Computed properties of ScNa2InSe4 (I-4)

This crystal was built from ScCu2InSe4 (I-4; itself made from CuInSe2 by substitution) by replacing Cu by Na.

The geometry is from PBEsol (420 eV cutoff) under symmetry constraints. Single-point runs followed with the hybrid HSE06. Values from the machine-learned potential MACE-MPA-0 and r2SCAN follow a separate relaxation.

Computing times, on virtual CPUs of a shared Intel Xeon (Granite Rapids) server
Method | k-points | One run
PBEsol | 5×5×5 | 89 s on 1 CPU
r2SCAN | 5×5×5 | 2 min on 2 CPUs
HSE06 | 3×3×3 | 4.7 min on 1 CPU
MACE-MPA-0 | n/a | under 1 s on 1 CPU
One run is the wall time to compute the 8-atom cell from scratch, at fixed geometry with those k-points, plus any analysis of its bands, orbitals and charges, which differs between methods.

The cell's proportions changed by 34% as it relaxed. The HSE06 k-mesh misses a band edge, which was reached by a step of 0.43 eV along the PBEsol bands.

The crystal is tetragonal (I-4). Its primitive cell in extended XYZ format, in Å:
8
Lattice="0 5.1371 -4.8013 0 5.1371 4.8013 4.8013 -5.1371 0" pbc="T T T"
Sc 0 5.137 0
Na 0 0 0
Na 2.401 2.569 -2.401
Se 2.58 1.231 0.195
Se 2.222 6.368 -0.195
Se 4.606 -1.231 -2.222
Se 0.195 3.906 2.222
In 2.401 2.569 2.401

Na has 4 Se at 2.87 to 2.93 Å; Sc has 4 Se at 2.55 Å; In has 4 Se at 2.59 Å.

Property | Method and value
Band gap (eV) | PBEsol gives 2.10, HSE06 gives 3.18, r2SCAN gives 2.52
Formation energy (eV/atom) | PBEsol gives −1.051, MACE-MPA-0 gives −1.109
Volume per atom (Å³) | PBEsol gives 29.61, MACE-MPA-0 gives 31.53, r2SCAN gives 30.42
Bulk modulus (GPa) | PBEsol gives 20, MACE-MPA-0 gives 28
Harmonic-mean electron mass (m_e) | PBEsol gives 0.824
Harmonic-mean hole mass (m_e) | PBEsol gives 1.17

In PBEsol the gap is indirect; the valence edge is mainly Se p; the conduction edge is mainly Sc d and In s.

At 0 K, PBEsol finds no imaginary vibration at the zone centre.